Relaxed structures: ScAlN2

One point defect at a time was put into ScAlN2: N vacancy (next to 3 Al and 1 Sc); Sc vacancy (site 1 of 2). The perfect cell has 32 atoms. Its lattice was held, and the atoms relaxed.

A neutral N vacancy (next to 3 Al and 1 Sc) in ScAlN2 (R3m), 32-atom cell, spin-polarized, relaxed in r2SCAN:
{"group": "R3m", "cell": {"a": 6.506, "c": 32.476}, "sites": [["Al", "3a", 0, 0, 0.2524], ["Al", "3a", 0, 0, 0.9956], ["Al", "9b", 0.012, 0.506, 0.9962], ["Al", "9b", 0.167, 0.3341, 0.5862], ["N", "3a", 0, 0, 0.1949], ["N", "3a", 0, 0, 0.4384], ["N", "3a", 0, 0, 0.9376], ["N", "9b", 0.0018, 0.5009, 0.6805], ["N", "9b", 0.0024, 0.5012, 0.4381], ["N", "9b", 0.1667, 0.3334, 0.5283], ["N", "9b", 0.1671, 0.3342, 0.2714], ["Sc", "3a", 0, 0, 0.5034], ["Sc", "3a", 0, 0, 0.7452], ["Sc", "9b", 0.0005, 0.5002, 0.5031], ["Sc", "9b", 0.1673, 0.3347, 0.08]]}

A neutral N vacancy (next to 3 Al and 1 Sc) in ScAlN2 (R3m), 32-atom cell, spin-polarized, relaxed in PBEsol:
{"group": "R3m", "cell": {"a": 6.49, "c": 32.375}, "sites": [["Al", "3a", 0, 0, 0.0039], ["Al", "3a", 0, 0, 0.7476], ["Al", "9b", 0.0008, 0.5004, 0.7472], ["Al", "9b", 0.1715, 0.3431, 0.3369], ["N", "3a", 0, 0, 0.0623], ["N", "3a", 0, 0, 0.5617], ["N", "3a", 0, 0, 0.8056], ["N", "9b", 0.0002, 0.5001, 0.8054], ["N", "9b", 0.0009, 0.5004, 0.062], ["N", "9b", 0.1673, 0.3346, 0.6523], ["N", "9b", 0.1684, 0.3368, 0.8953], ["Sc", "3a", 0, 0, 0.2548], ["Sc", "3a", 0, 0, 0.4969], ["Sc", "9b", 0.0011, 0.5005, 0.2531], ["Sc", "9b", 0.167, 0.3339, 0.8305]]}

A neutral Sc vacancy (site 1 of 2) in ScAlN2 (R3m), 32-atom cell, spin-polarized, relaxed in r2SCAN:
{"group": "R3m", "cell": {"a": 6.506, "c": 32.476}, "sites": [["Al", "3a", 0, 0, 0.2532], ["Al", "3a", 0, 0, 0.9956], ["Al", "9b", 0.0003, 0.5002, 0.2527], ["Al", "9b", 0.008, 0.504, 0.9955], ["N", "3a", 0, 0, 0.1963], ["N", "3a", 0, 0, 0.4376], ["N", "3a", 0, 0, 0.6737], ["N", "3a", 0, 0, 0.9374], ["N", "9b", 0.0027, 0.5013, 0.1951], ["N", "9b", 0.1669, 0.3338, 0.2709], ["N", "9b", 0.167, 0.334, 0.0134], ["N", "9b", 0.1814, 0.3629, 0.7742], ["Sc", "3a", 0, 0, 0.5026], ["Sc", "9b", 0.1673, 0.3345, 0.8379], ["Sc", "9b", 0.1686, 0.3373, 0.0793]]}

A neutral Sc vacancy (site 1 of 2) in ScAlN2 (R3m), 32-atom cell, spin-polarized, relaxed in PBEsol (doubtful):
{"group": "R3m", "cell": {"a": 6.49, "c": 32.375}, "sites": [["Al", "3a", 0, 0, 0.0042], ["Al", "3a", 0, 0, 0.7465], ["Al", "9b", 0.1668, 0.3336, 0.0807], ["Al", "9b", 0.17, 0.34, 0.3374], ["N", "3a", 0, 0, 0.0627], ["N", "3a", 0, 0, 0.326], ["N", "3a", 0, 0, 0.5625], ["N", "3a", 0, 0, 0.8038], ["N", "9b", 0.0004, 0.5002, 0.3197], ["N", "9b", 0.0009, 0.5005, 0.0625], ["N", "9b", 0.0314, 0.5157, 0.5591], ["N", "9b", 0.168, 0.3361, 0.1387], ["Sc", "3a", 0, 0, 0.4979], ["Sc", "9b", 0.0016, 0.5008, 0.4958], ["Sc", "9b", 0.0035, 0.5018, 0.2539]]}
